Relaxed structures: Hf2PdAl3

In Hf2PdAl3, one Al atom in 18 was replaced by Si or Sn. All runs used one cell of 36 atoms, in which the atoms and the lattice relaxed.

Hf2PdAl3 (P63/mmc), relaxed in r2SCAN:
{"group": "P6_3/mmc", "cell": {"a": 5.297, "c": 8.33}, "sites": [["Al", "6h", 0.1696, 0.3393, 0.75], ["Hf", "4f", "1/3", "2/3", 0.0681], ["Pd", "2a", 0, 0, 0]]}

Hf2PdAl3 (P63/mmc), relaxed in PBEsol:
{"group": "P6_3/mmc", "cell": {"a": 5.281, "c": 8.265}, "sites": [["Al", "6h", 0.1698, 0.3397, 0.25], ["Hf", "4f", "1/3", "2/3", 0.5684], ["Pd", "2a", 0, 0, 0]]}

Hf2PdAl3 (P63/mmc), relaxed in r2SCAN+rVV10:
{"group": "P6_3/mmc", "cell": {"a": 5.282, "c": 8.312}, "sites": [["Al", "6h", 0.1697, 0.3394, 0.25], ["Hf", "4f", "1/3", "2/3", 0.568], ["Pd", "2a", 0, 0, 0]]}

Hf2PdAl3 (P63/mmc), relaxed in HSE06:
{"group": "P6_3/mmc", "cell": {"a": 5.306, "c": 8.349}, "sites": [["Al", "6h", 0.1696, 0.3392, 0.25], ["Hf", "4f", "1/3", "2/3", 0.5687], ["Pd", "2a", 0, 0, 0]]}

Hf2PdAl3 (P63/mmc), relaxed in HISS:
{"group": "P6_3/mmc", "cell": {"a": 5.292, "c": 8.349}, "sites": [["Al", "6h", 0.1695, 0.3391, 0.75], ["Hf", "4f", "1/3", "2/3", 0.0686], ["Pd", "2a", 0, 0, 0]]}

Si substituting for Al in Hf2PdAl3 (P63/mmc), 1 in 18, relaxed in r2SCAN:
{"group": "C2", "cell": {"a": 15.861, "b": 9.158, "c": 9.846, "beta": 122.48}, "sites": [["Al", "2b", 0, 0.7468, 0.5], ["Al", "4c", 0.0814, 0.8317, 0.9999], ["Al", "4c", 0.0821, 0.5014, 0.5006], ["Al", "4c", 0.0846, 0.332, 0.9999], ["Al", "4c", 0.0849, 0.0015, 0.5003], ["Al", "4c", 0.1664, 0.2473, 0.4988], ["Al", "4c", 0.1671, 0.0861, 0], ["Al", "4c", 0.2484, 0.0015, 0.4997], ["Al", "4c", 0.2485, 0.3315, 0.9999], ["Hf", "4c", 0.0605, 0.0837, 0.1817], ["Hf", "4c", 0.0609, 0.2497, 0.6817], ["Hf", "4c", 0.1049, 0.5825, 0.8189], ["Hf", "4c", 0.1058, 0.7495, 0.3171], ["Hf", "4c", 0.2257, 0.5826, 0.1808], ["Hf", "4c", 0.2271, 0.7498, 0.6821], ["Pd", "4c", 0.0826, 0.4194, 0.2476], ["Pd", "4c", 0.0834, 0.9158, 0.7507], ["Pd", "4c", 0.2497, 0.9157, 0.2497], ["Si", "2a", 0, 0.5898, 0]]}

Si substituting for Al in Hf2PdAl3 (P63/mmc), 1 in 18, relaxed in PBEsol:
{"group": "C2", "cell": {"a": 15.811, "b": 9.13, "c": 9.785, "beta": 122.59}, "sites": [["Al", "2a", 0, 0.9133, 0], ["Al", "4c", 0.0814, 0.9982, 0.4999], ["Al", "4c", 0.082, 0.6681, 0.0007], ["Al", "4c", 0.0848, 0.4984, 0.4999], ["Al", "4c", 0.085, 0.1682, 0.0003], ["Al", "4c", 0.1663, 0.4138, 0.9986], ["Al", "4c", 0.1672, 0.253, 0.5001], ["Al", "4c", 0.2483, 0.1683, 0.9997], ["Al", "4c", 0.2483, 0.4981, 0.4999], ["Hf", "4c", 0.0604, 0.2504, 0.6815], ["Hf", "4c", 0.0609, 0.4163, 0.1814], ["Hf", "4c", 0.1049, 0.7491, 0.3191], ["Hf", "4c", 0.1058, 0.9161, 0.8172], ["Hf", "4c", 0.2255, 0.7493, 0.6806], ["Hf", "4c", 0.2271, 0.9165, 0.182], ["Pd", "4c", 0.0825, 0.5864, 0.7474], ["Pd", "4c", 0.0834, 0.0826, 0.2506], ["Pd", "4c", 0.2497, 0.0823, 0.7498], ["Si", "2b", 0, 0.7566, 0.5]]}

Si substituting for Al in Hf2PdAl3 (P63/mmc), 1 in 18, relaxed in r2SCAN+rVV10:
{"group": "C2", "cell": {"a": 15.818, "b": 9.133, "c": 9.823, "beta": 122.47}, "sites": [["Al", "2a", 0, 0.9134, 0], ["Al", "4c", 0.0814, 0.9983, 0.5], ["Al", "4c", 0.082, 0.6681, 0.0006], ["Al", "4c", 0.0847, 0.4987, 0.4999], ["Al", "4c", 0.085, 0.1682, 0.0004], ["Al", "4c", 0.1664, 0.4139, 0.9989], ["Al", "4c", 0.1672, 0.2529, 0.5], ["Al", "4c", 0.2484, 0.1682, 0.9998], ["Al", "4c", 0.2484, 0.4981, 0.4999], ["Hf", "4c", 0.0606, 0.2504, 0.6819], ["Hf", "4c", 0.061, 0.4164, 0.1819], ["Hf", "4c", 0.1048, 0.7492, 0.3188], ["Hf", "4c", 0.1057, 0.9162, 0.817], ["Hf", "4c", 0.2257, 0.7493, 0.681], ["Hf", "4c", 0.2272, 0.9164, 0.1823], ["Pd", "4c", 0.0826, 0.586, 0.7476], ["Pd", "4c", 0.0834, 0.0825, 0.2507], ["Pd", "4c", 0.2497, 0.0824, 0.7497], ["Si", "2b", 0, 0.7566, 0.5]]}

Si substituting for Al in Hf2PdAl3 (P63/mmc), 1 in 18, relaxed in HSE06:
{"group": "C2", "cell": {"a": 15.888, "b": 9.175, "c": 9.864, "beta": 122.47}, "sites": [["Al", "2a", 0, 0.9135, 0], ["Al", "4c", 0.0814, 0.9987, 0.4999], ["Al", "4c", 0.0821, 0.6679, 0.0007], ["Al", "4c", 0.0845, 0.4985, 0.4998], ["Al", "4c", 0.0848, 0.1682, 0.0001], ["Al", "4c", 0.1663, 0.4141, 0.9988], ["Al", "4c", 0.1672, 0.2527, 0.4999], ["Al", "4c", 0.2484, 0.1682, 0.9996], ["Al", "4c", 0.2485, 0.4981, 0.4998], ["Hf", "4c", 0.0603, 0.2505, 0.6811], ["Hf", "4c", 0.0607, 0.4163, 0.1811], ["Hf", "4c", 0.105, 0.7491, 0.3195], ["Hf", "4c", 0.1059, 0.9161, 0.8175], ["Hf", "4c", 0.2254, 0.7493, 0.6802], ["Hf", "4c", 0.2269, 0.9165, 0.1815], ["Pd", "4c", 0.0827, 0.5863, 0.7476], ["Pd", "4c", 0.0835, 0.0822, 0.2507], ["Pd", "4c", 0.2496, 0.0823, 0.7497], ["Si", "2b", 0, 0.7566, 0.5]]}

Sn substituting for Al in Hf2PdAl3 (P63/mmc), 1 in 18, relaxed in r2SCAN:
{"group": "C2", "cell": {"a": 15.933, "b": 9.238, "c": 9.885, "beta": 122.5}, "sites": [["Al", "2a", 0, 0.9137, 0], ["Al", "4c", 0.0815, 0.6681, 0.9992], ["Al", "4c", 0.0828, 0.0097, 0.5001], ["Al", "4c", 0.0848, 0.1679, 0.0001], ["Al", "4c", 0.0857, 0.4926, 0.5001], ["Al", "4c", 0.168, 0.4128, 0.0035], ["Al", "4c", 0.1685, 0.2537, 0.4996], ["Al", "4c", 0.2488, 0.4983, 0.4999], ["Al", "4c", 0.2491, 0.1681, 0.001], ["Hf", "4c", 0.0608, 0.416, 0.1817], ["Hf", "4c", 0.061, 0.2497, 0.6827], ["Hf", "4c", 0.1067, 0.7495, 0.3165], ["Hf", "4c", 0.1071, 0.9193, 0.8217], ["Hf", "4c", 0.227, 0.9164, 0.1821], ["Hf", "4c", 0.2288, 0.7497, 0.6828], ["Pd", "4c", 0.0837, 0.0834, 0.2499], ["Pd", "4c", 0.0846, 0.5746, 0.7543], ["Pd", "4c", 0.2495, 0.5844, 0.25], ["Sn", "2b", 0, 0.7577, 0.5]]}

Sn substituting for Al in Hf2PdAl3 (P63/mmc), 1 in 18, relaxed in PBEsol:
{"group": "C2", "cell": {"a": 15.878, "b": 9.21, "c": 9.823, "beta": 122.61}, "sites": [["Al", "2a", 0, 0.9134, 0], ["Al", "4c", 0.0814, 0.6681, 0.999], ["Al", "4c", 0.0826, 0.0098, 0.5002], ["Al", "4c", 0.0849, 0.168, 0.9999], ["Al", "4c", 0.0857, 0.4927, 0.5], ["Al", "4c", 0.1681, 0.4125, 0.0036], ["Al", "4c", 0.1686, 0.2539, 0.4996], ["Al", "4c", 0.2487, 0.4982, 0.4998], ["Al", "4c", 0.249, 0.1682, 0.001], ["Hf", "4c", 0.0607, 0.4159, 0.1814], ["Hf", "4c", 0.061, 0.2498, 0.6827], ["Hf", "4c", 0.1067, 0.7494, 0.3166], ["Hf", "4c", 0.1072, 0.9194, 0.8221], ["Hf", "4c", 0.2269, 0.9163, 0.1818], ["Hf", "4c", 0.2287, 0.7495, 0.6827], ["Pd", "4c", 0.0838, 0.0834, 0.2499], ["Pd", "4c", 0.0845, 0.5746, 0.754], ["Pd", "4c", 0.2494, 0.5844, 0.2499], ["Sn", "2b", 0, 0.7581, 0.5]]}

Sn substituting for Al in Hf2PdAl3 (P63/mmc), 1 in 18, relaxed in r2SCAN+rVV10:
{"group": "C2", "cell": {"a": 15.888, "b": 9.212, "c": 9.862, "beta": 122.48}, "sites": [["Al", "2a", 0, 0.9136, 0], ["Al", "4c", 0.0815, 0.6681, 0.9992], ["Al", "4c", 0.0827, 0.0096, 0.5001], ["Al", "4c", 0.0849, 0.1679, 0.0001], ["Al", "4c", 0.0857, 0.4927, 0.5], ["Al", "4c", 0.168, 0.4128, 0.0034], ["Al", "4c", 0.1685, 0.2538, 0.4996], ["Al", "4c", 0.2488, 0.4983, 0.4999], ["Al", "4c", 0.2491, 0.1682, 0.001], ["Hf", "4c", 0.0608, 0.4159, 0.1818], ["Hf", "4c", 0.061, 0.2497, 0.6829], ["Hf", "4c", 0.1066, 0.7495, 0.3164], ["Hf", "4c", 0.107, 0.9192, 0.8216], ["Hf", "4c", 0.227, 0.9164, 0.1822], ["Hf", "4c", 0.2288, 0.7497, 0.683], ["Pd", "4c", 0.0837, 0.0835, 0.25], ["Pd", "4c", 0.0846, 0.5747, 0.7542], ["Pd", "4c", 0.2495, 0.5844, 0.25], ["Sn", "2b", 0, 0.7577, 0.5]]}

Sn substituting for Al in Hf2PdAl3 (P63/mmc), 1 in 18, relaxed in HSE06:
{"group": "C2", "cell": {"a": 15.962, "b": 9.254, "c": 9.903, "beta": 122.5}, "sites": [["Al", "2a", 0, 0.9137, 0], ["Al", "4c", 0.0816, 0.668, 0.9992], ["Al", "4c", 0.0828, 0.0099, 0.5001], ["Al", "4c", 0.0848, 0.1679, 0.0001], ["Al", "4c", 0.0857, 0.4926, 0.5001], ["Al", "4c", 0.1681, 0.4129, 0.0036], ["Al", "4c", 0.1685, 0.2536, 0.4995], ["Al", "4c", 0.2489, 0.4983, 0.4998], ["Al", "4c", 0.2491, 0.1681, 0.001], ["Hf", "4c", 0.0605, 0.4159, 0.1811], ["Hf", "4c", 0.0608, 0.2496, 0.6819], ["Hf", "4c", 0.1069, 0.7496, 0.3173], ["Hf", "4c", 0.1071, 0.9191, 0.822], ["Hf", "4c", 0.2268, 0.9166, 0.1816], ["Hf", "4c", 0.2285, 0.7499, 0.6822], ["Pd", "4c", 0.0838, 0.0833, 0.25], ["Pd", "4c", 0.0846, 0.5745, 0.7544], ["Pd", "4c", 0.2495, 0.5846, 0.25], ["Sn", "2b", 0, 0.7575, 0.5]]}

Sn substituting for Al in Hf2PdAl3 (P63/mmc), 1 in 18, relaxed in HISS:
{"group": "C2", "cell": {"a": 15.92, "b": 9.228, "c": 9.895, "beta": 122.43}, "sites": [["Al", "2a", 0, 0.9138, 0], ["Al", "4c", 0.0816, 0.668, 0.9993], ["Al", "4c", 0.0828, 0.0096, 0.5001], ["Al", "4c", 0.0848, 0.1679, 0.0002], ["Al", "4c", 0.0856, 0.4927, 0.5001], ["Al", "4c", 0.168, 0.413, 0.0034], ["Al", "4c", 0.1684, 0.2535, 0.4995], ["Al", "4c", 0.2489, 0.4982, 0.4999], ["Al", "4c", 0.2491, 0.1681, 0.001], ["Hf", "4c", 0.0606, 0.4159, 0.1812], ["Hf", "4c", 0.0607, 0.2496, 0.6819], ["Hf", "4c", 0.1069, 0.7496, 0.3173], ["Hf", "4c", 0.107, 0.919, 0.8218], ["Hf", "4c", 0.2269, 0.9166, 0.1818], ["Hf", "4c", 0.2285, 0.75, 0.6822], ["Pd", "4c", 0.0838, 0.0832, 0.25], ["Pd", "4c", 0.0846, 0.5751, 0.7543], ["Pd", "4c", 0.2496, 0.5845, 0.2501], ["Sn", "2b", 0, 0.7573, 0.5]]}
